Hexagonal Ag2CuSn from first principles

Ag2CuSn was modelled from Ag2InSn (P-6m2; itself made from Ag3Sn by substitution) by replacing In by Cu.

How was it computed?
We optimised the atoms and lattice with plane-wave PBE in VASP, keeping the symmetry. For comparison we relaxed it with the machine-learned potential PET-MAD-S 1.6.

Computing times, on virtual CPUs of a shared Intel Xeon (Granite Rapids) server
Method | k-points | One run
PBE (VASP) | 14×14×4 | 99 s on 1 CPU
PET-MAD-S 1.6 | n/a | under 1 s on 1 CPU
One run is the wall time to compute the 4-atom cell from scratch, at fixed geometry with those k-points, plus any analysis of its bands, orbitals and charges, which differs between methods.

A machine-learned potential finds that this structure, once disturbed, distorts and gains at least 52 meV per atom. The density of states is a broadened average over interpolated bands, and can be 20% or more from the value at the Fermi level itself. In a related crystal, the mean Fermi velocity still moved on a denser k-mesh. The Fermi velocity is from interpolated bands, which at times puts it 10 to 20% too low.

What does the calculation predict?
Property | PBE | PET-MAD-S 1.6
Formation energy (eV/atom) | 0.176 | 0.240
Volume per atom (Å³) | 18.87 | 18.17
Bulk modulus (GPa) | n/a | 84
Density of states at E_F (states/eV per atom) | 0.33 | n/a
Mean Fermi velocity (10⁵ m/s) | 10.6 | n/a

It has no band gap in PBE.

What is known of its stability?
At 0 K, PET-MAD-S 1.6 finds it unstable, with imaginary vibration in a supercell of 64 atoms (down to 52i cm⁻¹). In PBE it is unstable against its elements.

Where are the atoms?
The crystal is hexagonal (P-6m2). Its primitive cell in JSON:
{"lattice_angstrom": [[0.0, 1.5317, -2.6529], [0.0, 1.5317, 2.6529], [9.2887, 0.0, 0.0]], "species": ["Ag", "Ag", "Cu", "Sn"], "fractional": [[0.6667, 0.3333, 0.2798], [0.6667, 0.3333, 0.7202], [0.0, 0.0, 0.5], [0.0, 0.0, 0.0]]}